Relaxed structures: AlB3N4

Hydrostatic pressure was applied to AlB3N4. The atoms and the lattice relaxed at each pressure.

AlB3N4 (P-6m2), unstable to distortion according to a learned potential, relaxed in r2SCAN+D3(BJ) (VASP):
{"group": "P-6m2", "cell": {"a": 2.695, "c": 13.578}, "sites": [["Al", "1a", 0, 0, 0], ["B", "1b", 0, 0, 0.5], ["B", "2g", 0, 0, 0.254], ["N", "1e", "2/3", "1/3", 0], ["N", "1f", "2/3", "1/3", 0.5], ["N", "2h", "1/3", "2/3", 0.254]]}

AlB3N4 (P-6m2), unstable to distortion according to a learned potential, relaxed in LDA (Quantum ESPRESSO):
{"group": "P-6m2", "cell": {"a": 2.688, "c": 13.345}, "sites": [["Al", "1a", 0, 0, 0], ["B", "1b", 0, 0, 0.5], ["B", "2g", 0, 0, 0.2545], ["N", "1e", "2/3", "1/3", 0], ["N", "1f", "2/3", "1/3", 0.5], ["N", "2h", "1/3", "2/3", 0.2546]]}

AlB3N4 (P-6m2), at 2 GPa, relaxed in r2SCAN+D3(BJ) (VASP):
{"group": "P-6m2", "cell": {"a": 2.689, "c": 12.912}, "sites": [["Al", "1a", 0, 0, 0], ["B", "1b", 0, 0, 0.5], ["B", "2g", 0, 0, 0.2543], ["N", "1e", "2/3", "1/3", 0], ["N", "1f", "2/3", "1/3", 0.5], ["N", "2h", "1/3", "2/3", 0.2544]]}

AlB3N4 (P-6m2), at 2 GPa, relaxed in rev-vdW-DF2 (VASP):
{"group": "P-6m2", "cell": {"a": 2.704, "c": 12.807}, "sites": [["Al", "1a", 0, 0, 0], ["B", "1b", 0, 0, 0.5], ["B", "2g", 0, 0, 0.255], ["N", "1e", "2/3", "1/3", 0], ["N", "1f", "2/3", "1/3", 0.5], ["N", "2h", "1/3", "2/3", 0.255]]}

AlB3N4 (P-6m2), at 2 GPa, relaxed in LDA (Quantum ESPRESSO):
{"group": "P-6m2", "cell": {"a": 2.683, "c": 12.605}, "sites": [["Al", "1a", 0, 0, 0], ["B", "1b", 0, 0, 0.5], ["B", "2g", 0, 0, 0.2547], ["N", "1e", "2/3", "1/3", 0], ["N", "1f", "2/3", "1/3", 0.5], ["N", "2h", "1/3", "2/3", 0.2547]]}

AlB3N4 (P-6m2), at 4 GPa, relaxed in r2SCAN+D3(BJ) (VASP):
{"group": "P-6m2", "cell": {"a": 2.684, "c": 12.485}, "sites": [["Al", "1a", 0, 0, 0], ["B", "1b", 0, 0, 0.5], ["B", "2g", 0, 0, 0.2542], ["N", "1e", "2/3", "1/3", 0], ["N", "1f", "2/3", "1/3", 0.5], ["N", "2h", "1/3", "2/3", 0.2543]]}

AlB3N4 (P-6m2), at 4 GPa, relaxed in rev-vdW-DF2 (VASP):
{"group": "P-6m2", "cell": {"a": 2.698, "c": 12.367}, "sites": [["Al", "1a", 0, 0, 0], ["B", "1b", 0, 0, 0.5], ["B", "2g", 0, 0, 0.2549], ["N", "1e", "2/3", "1/3", 0], ["N", "1f", "2/3", "1/3", 0.5], ["N", "2h", "1/3", "2/3", 0.255]]}

AlB3N4 (P-6m2), at 4 GPa, relaxed in LDA (Quantum ESPRESSO):
{"group": "P-6m2", "cell": {"a": 2.678, "c": 12.168}, "sites": [["Al", "1a", 0, 0, 0], ["B", "1b", 0, 0, 0.5], ["B", "2g", 0, 0, 0.2548], ["N", "1e", "2/3", "1/3", 0], ["N", "1f", "2/3", "1/3", 0.5], ["N", "2h", "1/3", "2/3", 0.2548]]}

AlB3N4 (P-6m2), at 6 GPa, relaxed in r2SCAN+D3(BJ) (VASP):
{"group": "P-6m2", "cell": {"a": 2.679, "c": 12.164}, "sites": [["Al", "1a", 0, 0, 0], ["B", "1b", 0, 0, 0.5], ["B", "2g", 0, 0, 0.2544], ["N", "1e", "2/3", "1/3", 0], ["N", "1f", "2/3", "1/3", 0.5], ["N", "2h", "1/3", "2/3", 0.2544]]}

AlB3N4 (P-6m2), at 6 GPa, relaxed in rev-vdW-DF2 (VASP):
{"group": "P-6m2", "cell": {"a": 2.693, "c": 12.042}, "sites": [["Al", "1a", 0, 0, 0], ["B", "1b", 0, 0, 0.5], ["B", "2g", 0, 0, 0.2549], ["N", "1e", "2/3", "1/3", 0], ["N", "1f", "2/3", "1/3", 0.5], ["N", "2h", "1/3", "2/3", 0.255]]}

AlB3N4 (P-6m2), at 6 GPa, relaxed in LDA (Quantum ESPRESSO):
{"group": "P-6m2", "cell": {"a": 2.673, "c": 11.849}, "sites": [["Al", "1a", 0, 0, 0], ["B", "1b", 0, 0, 0.5], ["B", "2g", 0, 0, 0.2549], ["N", "1e", "2/3", "1/3", 0], ["N", "1f", "2/3", "1/3", 0.5], ["N", "2h", "1/3", "2/3", 0.2549]]}
